CsRb2Ni2F9 (P63/mmc)

The starting structure is that of Cs3Fe2F9 (P63/mmc), with Fe replaced by Ni, and the Cs on one of its sites replaced by Rb.

VASP relaxed the atoms and the lattice in PBE+U, with PBE PAW potentials (F, Ni_pv, Rb_sv, Cs_sv), a 520 eV cutoff, Gaussian smearing of 0.05 eV, U = 6.2 eV on Ni d and 4×4×2 k-points along the computed cell's own vectors. r2SCAN was run once at that geometry, with no U, from the same starting spins. The spins are collinear and spin–orbit coupling is left out, so no moment has an orbital part. An atom's moment is the part within a sphere round it, so the atoms' moments needn't add up to the cell's. In a test, such moments on V to Ni lay typically 0.2 to 0.4 μB from measured ordered moments. In a test, a search of spin orders like the one below ended with antiparallel spins for three in four known antiferromagnets, and with parallel ones for seven in eight ferromagnets.

Computing times, on virtual CPUs of a shared server
Method | k-points | Work | Runs | Total CPU time
PBE+U (VASP) | 4×4×2 | 1 cell of 28 atoms, relaxed | 12 | 10 h
r2SCAN (VASP) | 4×4×2 | 1 cell of 28 atoms, fixed geometry | 1 | 89 min
A total includes any relaxation, mostly from another method's geometry, and further runs for band edges, spin states, other properties or references, whose cells and meshes can differ.

The PBE+U formation energy is against the pure elements, each relaxed by the same method but with no U on Ni. It includes the fitted corrections of Wang et al. (2021) that the Materials Project uses: −0.462 eV for each F and −2.541 eV for each Ni. In a test on known compounds, such values lay typically 0.05 eV per atom from measured enthalpies, and over 0.18 in one case of ten. It doesn't show whether the crystal is stable against other compounds.

Net spin moment of the 28-atom cell: PBE+U gives 12.00 μB, r2SCAN gives 4.01 μB
Formation energy: PBE+U gives −2.458 eV/atom
Volume: PBE+U gives 17.57 Å³ per atom

In PBE+U the state given has parallel spins, and a gap at the computed k-points. Its spins started with sizes of 1 μB on Ni. The crystal was first relaxed from a start with parallel spins, and two other patterns of signs were then tried at that geometry. The first state is the one given. The nearest other had antiparallel spins that cancel, and lay within 1 meV per atom of Ni of it, above or below. So small a difference leaves the true order open. The relaxation kept the symmetry of the atoms and their starting spins. Any distortions of under 0.02 Å were then averaged out. r2SCAN reached another spin state than PBE+U did.

The crystal is hexagonal (P63/mmc). Its 28-atom cell in POSCAR format:
CsRb2Ni2F9
1.0
6.2125 0 0
-3.1063 5.3802 0
0 0 14.7177
F Ni Rb Cs
18 4 4 2
Direct
0.2712 0.1356 0.75
0.1356 0.2712 0.25
0.1356 0.8644 0.25
0.8644 0.1356 0.75
0.8644 0.7288 0.75
0.7288 0.8644 0.25
0.3014 0.1507 0.0926
0.1507 0.3014 0.5926
0.1507 0.8493 0.5926
0.8493 0.1507 0.0926
0.8493 0.6986 0.0926
0.6986 0.8493 0.9074
0.1507 0.3014 0.9074
0.6986 0.8493 0.5926
0.1507 0.8493 0.9074
0.8493 0.1507 0.4074
0.3014 0.1507 0.4074
0.8493 0.6986 0.4074
0 0 0.6533
0 0 0.1533
0 0 0.3467
0 0 0.8467
0.6667 0.3333 0.9373
0.3333 0.6667 0.4373
0.3333 0.6667 0.0627
0.6667 0.3333 0.5627
0.6667 0.3333 0.25
0.3333 0.6667 0.75

Spin moments in μB, in the same order of atoms:
PBE+U: 0.13 0.13 0.13 0.13 0.13 0.13 0.15 0.15 0.15 0.15 0.15 0.15 0.15 0.15 0.15 0.15 0.15 0.15 2.29 2.29 2.29 2.29 0.00 0.00 0.00 0.00 0.00 0.00
r2SCAN: 0.00 0.00 0.00 0.00 0.00 0.00 −0.01 −0.01 −0.01 −0.01 −0.01 −0.01 −0.01 −0.01 −0.01 −0.01 −0.01 −0.01 1.01 1.01 1.01 1.01 0.00 0.00 0.00 0.00 0.00 0.00